Relaxed structures: AuCuPdSn

In AuCuPdSn, every Cu atom was replaced by Ni or Ag. Each began in the structure of AuCuPdSn, and the atoms and the lattice relaxed within its symmetry.

AuAgPdSn (P3m1), held on the lattice of AuCuPdSn, relaxed in PBEsol (VASP):
{"group": "P3m1", "cell": {"a": 4.064, "c": 5.101}, "sites": [["Ag", "1b", "1/3", "2/3", 0.5047], ["Au", "1b", "1/3", "2/3", 0.9989], ["Pd", "1a", 0, 0, 0.7491], ["Sn", "1c", "2/3", "1/3", 0.2473]]}
